Relaxed structures: VSn2PtS8

Biaxial strain was applied to a sheet of VSn2PtS8 in its plane. Positive strain is tensile. Only the atoms relaxed in the strained cells.

A sheet of VSn2PtS8, spin-polarized, relaxed in LDA (VASP):
12
Lattice="7.0562 0 0 0 6.1234 0 0 0 15.9068" pbc="T T F"
S 5.432 0.877 6.482
S 1.63 1.095 6.642
S 3.42 3.999 6.571
S 0.141 4.164 6.637
Sn 3.498 0 7.953
V 6.955 0 7.953
Pt 1.768 3.062 7.953
Sn 5.34 3.062 7.953
S 0.141 1.959 9.269
S 3.42 2.125 9.336
S 1.63 5.029 9.264
S 5.432 5.247 9.425

A sheet of VSn2PtS8, -1.6% biaxial strain in its plane, spin-polarized, relaxed in LDA (VASP):
12
Lattice="6.9433 0 0 0 6.026 0 0 0 15.9068" pbc="T T F"
S 5.35 0.868 6.455
S 3.367 3.934 6.544
S 1.61 1.071 6.618
S 0.129 4.1 6.607
Sn 3.45 0 7.953
V 6.844 0 7.953
Pt 1.732 3.013 7.953
Sn 5.251 3.013 7.953
S 0.129 1.926 9.3
S 1.61 4.955 9.289
S 3.367 2.092 9.363
S 5.35 5.158 9.452

A sheet of VSn2PtS8, -0.8% biaxial strain in its plane, spin-polarized, relaxed in LDA (VASP):
12
Lattice="6.9998 0 0 0 6.075 0 0 0 15.9068" pbc="T T F"
S 5.391 0.872 6.468
S 1.62 1.083 6.63
S 3.394 3.967 6.558
S 0.135 4.132 6.622
Sn 3.474 0 7.953
V 6.899 0 7.953
Pt 1.75 3.037 7.953
Sn 5.296 3.037 7.953
S 0.135 1.943 9.284
S 3.394 2.108 9.349
S 1.62 4.992 9.276
S 5.391 5.203 9.439

A sheet of VSn2PtS8, +0.8% biaxial strain in its plane, spin-polarized, relaxed in LDA (VASP):
12
Lattice="7.1127 0 0 0 6.173 0 0 0 15.9068" pbc="T T F"
S 5.475 0.882 6.495
S 3.447 4.032 6.584
S 1.641 1.107 6.655
S 0.147 4.198 6.652
Sn 3.522 0 7.953
V 7.01 0 7.953
Pt 1.784 3.086 7.953
Sn 5.385 3.086 7.953
S 0.147 1.975 9.254
S 3.447 2.141 9.322
S 1.641 5.066 9.252
S 5.475 5.291 9.411

A sheet of VSn2PtS8, +1.6% biaxial strain in its plane, spin-polarized, relaxed in LDA (VASP):
12
Lattice="7.1691 0 0 0 6.222 0 0 0 15.9068" pbc="T T F"
S 5.516 0.887 6.51
S 3.473 4.065 6.598
S 1.652 1.119 6.666
S 0.153 4.232 6.667
Sn 3.545 0 7.953
V 7.067 0 7.953
Pt 1.801 3.111 7.953
Sn 5.429 3.111 7.953
S 0.153 1.99 9.24
S 1.652 5.103 9.24
S 3.473 2.157 9.309
S 5.516 5.335 9.397
